Crystal record: Mo2W6Cr (Immm)

This crystal was modelled from Mo8Cr (I4/mmm) by replacing 75% of the Mo by W in an ordered pattern.

Structure relaxed by r2SCAN in our DFT code. Relaxed separately: the hybrid HSE06 (our DFT code) and PBEsol (our DFT code).

Computing times, on virtual CPUs of a shared Intel Xeon server
Method | k-points | One run
r2SCAN (our DFT code) | 10×10×10 | 2.5 min on 2 CPUs
r2SCAN (VASP) | 10×10×10 | not given
PBEsol (our DFT code) | 10×10×10 | 93 s on 2 CPUs
r2SCAN+rVV10 (our DFT code) | 10×10×10 | 2.8 min on 1 CPU
HISS (our DFT code) | 10×10×10 | 1.7 min on 16 CPUs
HSE06 (our DFT code) | 10×10×10 | 83 s on 16 CPUs
One run is the wall time to compute the 9-atom cell from scratch, at fixed geometry with those k-points, plus any analysis of its bands, orbitals and charges, which differs between methods.

The properties listed below are for a state with no moment on Cr. HSE06 tends to make a metal's bands too wide and its moments too large, so a GGA is often nearer to measurement. The density of states is a broadened average over interpolated bands, and can be 20% or more from the value at the Fermi level itself.

The crystal is orthorhombic (Immm). Its primitive cell in JSON:
{"lattice_angstrom": [[0.0, 0.0, -3.1398], [4.6967, -4.6965, -1.5699], [-4.6967, -4.6965, 1.5699]], "species": ["Cr", "W", "W", "W", "W", "W", "W", "Mo", "Mo"], "fractional": [[0.0, 0.0, 0.0], [0.6638, 0.9995, 0.3271], [0.3362, 0.0005, 0.6729], [0.3362, 0.3271, 0.9995], [0.6638, 0.6729, 0.0005], [0.0, 0.6686, 0.6686], [0.0, 0.3314, 0.3314], [0.6684, 0.3316, 0.6684], [0.3316, 0.6684, 0.3316]]}

At 0 K, the machine-learned potential PET-OMat-S finds no imaginary vibration in a supercell of 18 atoms. In r2SCAN it is unstable against its elements.

Property | Method and value
Formation energy (eV/atom) | r2SCAN gives 0.059, HSE06 gives 0.138, PBEsol gives 0.029
Volume per atom (Å³) | r2SCAN gives 15.39, HSE06 gives 15.27, PBEsol gives 15.15
Density of states within 0.4 eV of E_F (states/eV per atom) | r2SCAN gives 0.50, HSE06 gives 0.38, PBEsol gives 0.57

It has no band gap in r2SCAN. It has none in HISS or HSE06 either.